Relaxed structures: YFe2Al2

In YFe2Al2, the spins of the Fe atoms were started parallel, alternating in sign from one plane of Fe to the next, or absent. Indices refer to the conventional cell of the ordered crystal (I4/mmm). The atoms, the lattice and the sizes of the moments relaxed in each state.

YFe2Al2 (I4/mmm), spins ferromagnetic, relaxed in PBEsol:
{"group": "I4/mmm", "cell": {"a": 4.03, "c": 9.774}, "sites": [["Al", "4d", 0, 0.5, 0.25], ["Fe", "4e", 0, 0, 0.3948], ["Y", "2a", 0, 0, 0]]}

YFe2Al2 (I4/mmm), spins ferromagnetic, relaxed in r2SCAN (doubtful):
{"group": "I4/mmm", "cell": {"a": 4.06, "c": 10.338}, "sites": [["Al", "4d", 0, 0.5, 0.25], ["Fe", "4e", 0, 0, 0.3968], ["Y", "2a", 0, 0, 0]]}

YFe2Al2 (started in I4/mmm), spins alternating (110) planes, relaxed in PBEsol:
{"group": "Fmmm", "cell": {"a": 5.647, "b": 5.788, "c": 9.732}, "sites": [["Al", "8f", 0.25, 0.25, 0.25], ["Fe", "8i", 0, 0, 0.3932], ["Y", "4a", 0, 0, 0]]}

YFe2Al2 (started in I4/mmm), spins alternating (110) planes, relaxed in r2SCAN:
{"group": "Fmmm", "cell": {"a": 5.8, "b": 6.003, "c": 9.976}, "sites": [["Al", "8f", 0.25, 0.25, 0.25], ["Fe", "8i", 0, 0, 0.3869], ["Y", "4a", 0, 0, 0]]}

YFe2Al2 (I4/mmm), no spin, relaxed in PBEsol:
{"group": "I4/mmm", "cell": {"a": 4.036, "c": 9.685}, "sites": [["Al", "4d", 0, 0.5, 0.25], ["Fe", "4e", 0, 0, 0.3936], ["Y", "2a", 0, 0, 0]]}

YFe2Al2 (I4/mmm), no spin, relaxed in r2SCAN:
{"group": "I4/mmm", "cell": {"a": 4.078, "c": 9.649}, "sites": [["Al", "4d", 0, 0.5, 0.25], ["Fe", "4e", 0, 0, 0.394], ["Y", "2a", 0, 0, 0]]}

YFe2Al2 (I4/mmm), no spin, relaxed in HSE06:
{"group": "I4/mmm", "cell": {"a": 4.098, "c": 9.472}, "sites": [["Al", "4d", 0, 0.5, 0.25], ["Fe", "4e", 0, 0, 0.3943], ["Y", "2a", 0, 0, 0]]}
